Relaxed structures: GeSi5N8

Hydrostatic pressure was applied to GeSi5N8. The atoms and the lattice relaxed at each pressure.

GeSi5N8 (R-3m), at 3 GPa, relaxed in PBEsol (GPAW):
{"group": "R-3m", "cell": {"a": 5.523, "c": 13.595}, "sites": [["Ge", "3b", 0, 0, 0.5], ["N", "6c", 0, 0, 0.2563], ["N", "18h", 0.0139, 0.5069, 0.2559], ["Si", "6c", 0, 0, 0.1237], ["Si", "9e", 0, 0.5, 0]]}

GeSi5N8 (R-3m), at 6 GPa, relaxed in PBEsol (GPAW):
{"group": "R-3m", "cell": {"a": 5.506, "c": 13.553}, "sites": [["Ge", "3b", 0, 0, 0.5], ["N", "6c", 0, 0, 0.2562], ["N", "18h", 0.0137, 0.5068, 0.2559], ["Si", "6c", 0, 0, 0.1238], ["Si", "9e", 0, 0.5, 0]]}

GeSi5N8 (R-3m), at 9 GPa, relaxed in PBEsol (GPAW):
{"group": "R-3m", "cell": {"a": 5.489, "c": 13.513}, "sites": [["Ge", "3b", 0, 0, 0.5], ["N", "6c", 0, 0, 0.2562], ["N", "18h", 0.0135, 0.5068, 0.2559], ["Si", "6c", 0, 0, 0.1238], ["Si", "9e", 0, 0.5, 0]]}

GeSi5N8 (R-3m), at 12 GPa, relaxed in PBEsol (GPAW):
{"group": "R-3m", "cell": {"a": 5.473, "c": 13.475}, "sites": [["Ge", "3b", 0, 0, 0.5], ["N", "6c", 0, 0, 0.2561], ["N", "18h", 0.0134, 0.5067, 0.2559], ["Si", "6c", 0, 0, 0.1239], ["Si", "9e", 0, 0.5, 0]]}
